Relaxed structures: Cd2Zn3SSe4

One point defect at a time was put into Cd2Zn3SSe4: Zn vacancy (site 1 of 3); Cd vacancy (next to 4 Se). The perfect cell has 30 atoms. Its lattice was held, and the atoms relaxed.

A neutral Zn vacancy (site 1 of 3) in Cd2Zn3SSe4 (R3m), 30-atom cell, spin-polarized, relaxed in r2SCAN:
29
Lattice="0 7.0872 0 -6.1377 3.5436 0 -2.0459 1.1812 16.8338" pbc="T T T"
Se -6.137 3.543 2.101
Se -2.046 3.543 2.396
Se -4.091 7.087 2.396
Cd -4.2 2.425 3.415
Cd -6.137 5.78 3.415
Cd -1.937 5.968 3.415
Se -4.096 2.365 6.075
Se -6.137 5.901 6.075
Se -2.041 5.908 6.075
Zn -2.044 1.18 6.874
Zn -4.093 4.724 6.876
Zn -6.137 8.27 6.876
Se -2.048 1.182 9.33
Se -4.09 4.726 9.332
Se -6.138 8.266 9.332
Zn -6.138 3.544 10.135
Zn -2.046 3.543 10.14
Zn -4.092 7.087 10.14
S -6.146 3.548 12.454
S -2.046 3.535 12.458
S -4.085 7.092 12.458
Cd -4.101 2.367 13.417
Cd -6.131 5.91 13.418
Cd -2.046 5.898 13.418
Se -4.101 2.368 16.041
Se -6.129 5.91 16.042
Se -2.046 5.897 16.042
Zn -4.091 4.725 16.737
Zn -6.137 8.268 16.737

A neutral Zn vacancy (site 1 of 3) in Cd2Zn3SSe4 (R3m), 30-atom cell, spin-polarized, relaxed in PBEsol (doubtful):
29
Lattice="0 7.0396 0 -6.0965 3.5198 0 -2.0322 1.1733 16.7057" pbc="T T T"
Se -6.096 3.52 1.98
Se -2.032 3.519 2.373
Se -4.063 7.04 2.373
Cd -4.199 2.424 3.368
Cd -6.095 5.712 3.367
Cd -1.898 5.943 3.367
Se -4.071 2.351 6.01
Se -6.096 5.858 6.01
Se -2.024 5.87 6.01
Zn -2.032 1.173 6.814
Zn -4.064 4.693 6.814
Zn -6.096 8.212 6.814
Se -2.035 1.175 9.264
Se -4.062 4.695 9.264
Se -6.097 8.21 9.264
Zn -6.096 3.52 10.069
Zn -2.032 3.52 10.077
Zn -4.065 7.039 10.077
S -6.102 3.523 12.381
S -2.032 3.514 12.387
S -4.059 7.043 12.387
Cd -4.072 2.351 13.339
Cd -6.09 5.869 13.339
Cd -2.031 5.86 13.339
Se -4.034 2.329 15.949
Se -6.129 5.848 15.95
Se -2.032 5.903 15.95
Zn -4.064 4.693 16.602
Zn -6.097 8.213 16.602

A neutral Cd vacancy (next to 4 Se) in Cd2Zn3SSe4 (R3m), 30-atom cell, spin-polarized, relaxed in r2SCAN:
29
Lattice="0 7.0872 0 -6.1377 3.5436 0 -2.0459 1.1812 16.8338" pbc="T T T"
Zn -6.132 3.54 0.05
Zn -2.056 3.54 0.048
Zn -4.094 7.098 0.048
Se -5.91 3.412 2.467
Se -2.274 3.412 2.467
Se -4.092 7.351 2.467
Cd -6.138 5.906 3.351
Cd -2.046 5.906 3.351
Se -4.09 2.361 5.968
Se -6.137 5.906 6.046
Se -2.045 5.905 6.046
Zn -2.099 1.212 6.803
Zn -4.091 4.66 6.801
Zn -6.082 8.3 6.801
Se -2.043 1.18 9.297
Se -4.093 4.724 9.297
Se -6.137 8.269 9.297
Zn -6.134 3.541 10.1
Zn -2.048 3.541 10.09
Zn -4.091 7.09 10.09
S -6.138 3.544 12.446
S -2.045 3.544 12.433
S -4.092 7.086 12.433
Cd -4.087 2.359 13.371
Cd -6.137 5.911 13.372
Cd -2.05 5.903 13.372
Se -4.082 2.357 16.035
Se -6.14 5.92 16.036
Se -2.059 5.901 16.036

A neutral Cd vacancy (next to 4 Se) in Cd2Zn3SSe4 (R3m), 30-atom cell, spin-polarized, relaxed in PBEsol:
29
Lattice="0 7.0396 0 -6.0965 3.5198 0 -2.0322 1.1733 16.7057" pbc="T T T"
Zn -6.089 3.515 0.063
Zn -2.042 3.515 0.064
Zn -4.065 7.05 0.064
Se -5.835 3.369 2.47
Se -2.297 3.366 2.471
Se -4.064 7.345 2.471
Cd -6.096 5.868 3.297
Cd -2.033 5.865 3.297
Se -4.063 2.346 5.871
Se -6.096 5.866 5.984
Se -2.032 5.865 5.984
Zn -2.089 1.206 6.735
Zn -4.064 4.623 6.735
Zn -6.036 8.248 6.735
Se -2.031 1.173 9.219
Se -4.065 4.691 9.219
Se -6.096 8.215 9.219
Zn -6.094 3.518 10.027
Zn -2.034 3.518 10.016
Zn -4.064 7.042 10.016
S -2.031 3.52 12.348
S -4.064 7.039 12.348
S -6.097 3.52 12.362
Cd -4.059 2.343 13.277
Cd -6.097 5.872 13.28
Cd -2.037 5.863 13.28
Se -4.053 2.34 15.922
Se -6.097 5.881 15.923
Se -2.046 5.859 15.923
